Relaxed structures: CdCr2Se4

In CdCr2Se4, one Cd atom in 4 was replaced by Fe, Ga or In. All runs used one cell of 28 atoms, in which the atoms and the lattice relaxed.

Ga substituting for Cd in CdCr2Se4 (I41/amd), 1 in 4, spin-polarized, relaxed in r2SCAN (VASP):
{"group": "P-4m2", "cell": {"a": 7.624, "c": 10.785}, "sites": [["Cd", "1b", 0.5, 0.5, 0], ["Cd", "2g", 0, 0.5, 0.2488], ["Cr", "4j", 0, 0.2481, 0.8732], ["Cr", "4k", 0.2508, 0.5, 0.6216], ["Ga", "1d", 0, 0, 0.5], ["Se", "4j", 0, 0.2216, 0.109], ["Se", "4j", 0, 0.2677, 0.6316], ["Se", "4k", 0.2195, 0.5, 0.8568], ["Se", "4k", 0.2802, 0.5, 0.3882]]}

Ga substituting for Cd in CdCr2Se4 (I41/amd), 1 in 4, spin-polarized, relaxed in PBEsol (VASP):
{"group": "P-4m2", "cell": {"a": 7.526, "c": 10.641}, "sites": [["Cd", "1b", 0.5, 0.5, 0], ["Cd", "2g", 0, 0.5, 0.2488], ["Cr", "4j", 0, 0.2486, 0.8726], ["Cr", "4k", 0.2498, 0.5, 0.6218], ["Ga", "1d", 0, 0, 0.5], ["Se", "4j", 0, 0.22, 0.1081], ["Se", "4j", 0, 0.2744, 0.6338], ["Se", "4k", 0.2188, 0.5, 0.8564], ["Se", "4k", 0.2822, 0.5, 0.3887]]}

In substituting for Cd in CdCr2Se4 (I41/amd), 1 in 4, spin-polarized, relaxed in r2SCAN (VASP):
{"group": "P-4m2", "cell": {"a": 7.677, "c": 10.831}, "sites": [["Cd", "1b", 0.5, 0.5, 0], ["Cd", "2g", 0, 0.5, 0.2486], ["Cr", "4j", 0, 0.2496, 0.876], ["Cr", "4k", 0.2535, 0.5, 0.6243], ["In", "1d", 0, 0, 0.5], ["Se", "4j", 0, 0.2199, 0.1105], ["Se", "4j", 0, 0.2792, 0.6385], ["Se", "4k", 0.2199, 0.5, 0.8598], ["Se", "4k", 0.279, 0.5, 0.3894]]}

In substituting for Cd in CdCr2Se4 (I41/amd), 1 in 4, spin-polarized, relaxed in PBEsol (VASP):
{"group": "P-4m2", "cell": {"a": 7.574, "c": 10.689}, "sites": [["Cd", "1b", 0.5, 0.5, 0], ["Cd", "2g", 0, 0.5, 0.249], ["Cr", "4j", 0, 0.25, 0.8756], ["Cr", "4k", 0.2523, 0.5, 0.6244], ["In", "1d", 0, 0, 0.5], ["Se", "4j", 0, 0.2182, 0.1096], ["Se", "4j", 0, 0.2846, 0.6406], ["Se", "4k", 0.219, 0.5, 0.8592], ["Se", "4k", 0.2812, 0.5, 0.3901]]}
